Relaxed structures: Ta2Se3S

One point defect at a time was put into Ta2Se3S: S vacancy; S-on-Se antisite (site 3 of 3); Ta vacancy (next to 6 Se). The perfect cell has 24 atoms. Its lattice was held, and the atoms relaxed.

A neutral S vacancy in Ta2Se3S (P3m1), 24-atom cell, relaxed in PBE+D3(BJ) (VASP):
{"group": "P3m1", "cell": {"a": 6.819, "c": 12.13}, "sites": [["S", "3d", 0.0033, 0.5017, 0.3685], ["Se", "1a", 0, 0, 0.8645], ["Se", "1b", "1/3", "2/3", 0.1421], ["Se", "1b", "1/3", "2/3", 0.6223], ["Se", "3d", 0.3314, 0.1657, 0.1434], ["Se", "3d", 0.3352, 0.1676, 0.6319], ["Se", "3d", 0.5004, 0.0008, 0.8654], ["Ta", "1c", "2/3", "1/3", 0.0054], ["Ta", "1c", "2/3", "1/3", 0.4892], ["Ta", "3d", 0.1598, 0.3196, 0.4904], ["Ta", "3d", 0.1666, 0.3331, 0.0033]]}

A neutral S-on-Se antisite (site 3 of 3) in Ta2Se3S (P3m1), 24-atom cell, relaxed in PBE+D3(BJ) (VASP):
{"group": "P3m1", "cell": {"a": 6.819, "c": 12.13}, "sites": [["S", "1a", 0, 0, 0.6189], ["S", "1c", "2/3", "1/3", 0.371], ["S", "3d", 0.1672, 0.3344, 0.3687], ["Se", "1a", 0, 0, 0.1421], ["Se", "1c", "2/3", "1/3", 0.8646], ["Se", "3d", 0.0004, 0.5002, 0.1416], ["Se", "3d", 0.1662, 0.3323, 0.8637], ["Se", "3d", 0.5005, 0.001, 0.6325], ["Ta", "1b", "1/3", "2/3", 0.002], ["Ta", "1b", "1/3", "2/3", 0.4934], ["Ta", "3d", 0.3287, 0.1644, 0.493], ["Ta", "3d", 0.3332, 0.1666, 0.0031]]}

A neutral Ta vacancy (next to 6 Se) in Ta2Se3S (P3m1), 24-atom cell, relaxed in PBE+D3(BJ) (VASP):
{"group": "P3m1", "cell": {"a": 6.819, "c": 12.13}, "sites": [["S", "1c", "2/3", "1/3", 0.3679], ["S", "3d", 0.1667, 0.3335, 0.3682], ["Se", "1a", 0, 0, 0.1412], ["Se", "1a", 0, 0, 0.6327], ["Se", "1c", "2/3", "1/3", 0.8644], ["Se", "3d", 0.0001, 0.5, 0.6316], ["Se", "3d", 0.0094, 0.5047, 0.1328], ["Se", "3d", 0.1717, 0.3434, 0.8727], ["Ta", "1b", "1/3", "2/3", 0.4916], ["Ta", "3d", 0.3331, 0.1666, 0.4915], ["Ta", "3d", 0.3333, 0.1666, 0.0028]]}
